Relaxed structures: In2SeS

One point defect at a time was put into a sheet of In2SeS: S vacancy; S-on-Se antisite. The perfect cell has 36 atoms. Its lattice was held, and the atoms relaxed.

A neutral S vacancy in a sheet of In2SeS, 36-atom cell, relaxed in PBEsol (VASP):
35
Lattice="11.7587 0 0 -5.8794 10.1834 0 0 0 18.2636" pbc="T T F"
Se 1.96 1.131 6.317
Se 5.881 1.135 6.543
Se 9.797 1.135 6.543
Se -0.004 4.525 6.543
Se 3.924 4.525 6.543
Se 7.839 4.526 6.487
Se -1.962 7.917 6.543
Se 1.96 7.92 6.533
Se 5.882 7.917 6.543
In 0.074 0.043 7.79
In 3.846 0.043 7.79
In 1.96 3.309 7.79
In 5.903 3.408 7.858
In 9.776 3.408 7.858
In 0.004 6.791 7.867
In 3.916 6.791 7.867
In 7.839 6.762 7.858
In 1.96 10.179 7.867
In 0.245 0.142 10.602
In 3.674 0.142 10.602
In 1.96 3.111 10.602
In 5.884 3.397 10.63
In 9.795 3.397 10.63
In 0.005 6.792 10.641
In 3.914 6.792 10.641
In 7.839 6.784 10.63
In 1.96 10.177 10.641
S 5.793 1.113 11.709
S 9.885 1.113 11.709
S 0.059 4.461 11.709
S 3.86 4.461 11.709
S -1.987 8.004 11.709
S 5.906 8.004 11.709
S 7.839 4.526 11.795
S 1.96 7.92 11.795

A neutral S-on-Se antisite in a sheet of In2SeS, 36-atom cell, relaxed in PBEsol (VASP):
36
Lattice="11.7587 0 0 -5.8794 10.1834 0 0 0 18.2636" pbc="T T F"
Se 5.861 1.132 6.505
Se 9.817 1.132 6.505
Se 0.009 4.51 6.505
Se 3.911 4.51 6.505
Se 7.839 4.526 6.5
Se -1.969 7.936 6.505
Se 1.96 7.92 6.492
Se 5.889 7.936 6.505
S 1.96 1.131 6.68
In 0.025 0.014 7.839
In 3.894 0.014 7.839
In 7.839 0.002 7.818
In -1.962 3.395 7.832
In 1.96 3.365 7.839
In 5.881 3.395 7.832
In -3.92 6.787 7.832
In -0.001 6.788 7.818
In 3.921 6.788 7.818
In 0.004 0.002 10.615
In 3.916 0.002 10.615
In 7.839 0.001 10.595
In -1.961 3.395 10.608
In 1.96 3.39 10.615
In 5.88 3.395 10.608
In -3.92 6.788 10.608
In -0.001 6.788 10.595
In 3.921 6.788 10.595
S 5.883 1.131 11.75
S 9.795 1.131 11.75
S -0.001 4.53 11.75
S 3.921 4.53 11.75
S -1.957 7.918 11.75
S 1.96 7.92 11.738
S 5.877 7.918 11.75
S 1.96 1.131 11.77
S 7.839 4.526 11.754
